Relaxed structures: ZnSnSb2

Films of ZnSnSb2 with (110) faces were cut to different thicknesses. Each has the bulk's composition, and bare surfaces. The in-plane lattice was held at the bulk's, and all atoms relaxed.

The (110) surface of ZnSnSb2 (I-42d), 4.5 Å film, relaxed in r2SCAN (VASP):
8
Lattice="7.7505 -0.0251 0 -2.5843 7.307 0 0 0 15.4719" pbc="T T F"
Sb 1.229 4.811 6.248
Sb 6.15 0.933 6.474
Sn -0.983 3.572 7.318
Zn 1.353 7.08 7.536
Zn 2.645 3.427 7.936
Sn -2.275 7.226 8.153
Sb 4.858 4.587 8.998
Sb 2.521 1.157 9.223

The (110) surface of ZnSnSb2 (I-42d), 4.5 Å film, relaxed in PBEsol (GPAW):
8
Lattice="7.6922 -0.0309 0 -2.5706 7.2501 0 0 0 15.4719" pbc="T T F"
Sb 1.218 4.796 6.241
Sb 6.096 0.902 6.486
Sn -0.966 3.534 7.318
Zn 1.329 7.027 7.56
Zn 2.614 3.402 7.912
Sn -2.251 7.159 8.153
Sb 4.811 4.527 8.986
Sb 2.504 1.17 9.231

The (110) surface of ZnSnSb2 (I-42d), 6.7 Å film, relaxed in r2SCAN (VASP):
12
Lattice="7.7505 -0.0251 0 -2.5843 7.307 0 0 0 17.698" pbc="T T F"
Sb 6.445 0.83 6.363
Sb 1.383 4.609 6.353
Sn -1.072 3.579 7.064
Zn 1.527 7.116 7.119
Sb 2.512 1.218 8.725
Sn 7.624 0.065 8.849
Zn 2.142 3.954 8.849
Sb 4.847 4.508 8.973
Zn -1.046 3.49 10.579
Sn 1.434 7.111 10.634
Sb 6.512 0.925 11.335
Sb 1.273 4.454 11.345

The (110) surface of ZnSnSb2 (I-42d), 8.9 Å film, relaxed in r2SCAN (VASP):
16
Lattice="7.7505 -0.0251 0 -2.5843 7.307 0 0 0 19.924" pbc="T T F"
Sb 1.385 4.586 6.315
Sb 6.448 0.833 6.365
Sn -1.028 3.557 7.136
Zn 1.56 7.059 7.134
Sb 2.577 1.091 8.745
Zn 2.329 3.74 8.677
Sn 7.67 0.064 8.809
Sb 4.892 4.532 9.009
Sb 1.017 4.545 10.915
Sn 3.795 0.077 11.115
Sb 6.452 1.078 11.179
Zn 6.204 3.727 11.247
Sn 2.847 3.544 12.788
Zn -2.316 7.072 12.79
Sb 2.573 0.845 13.559
Sb 5.26 4.573 13.609
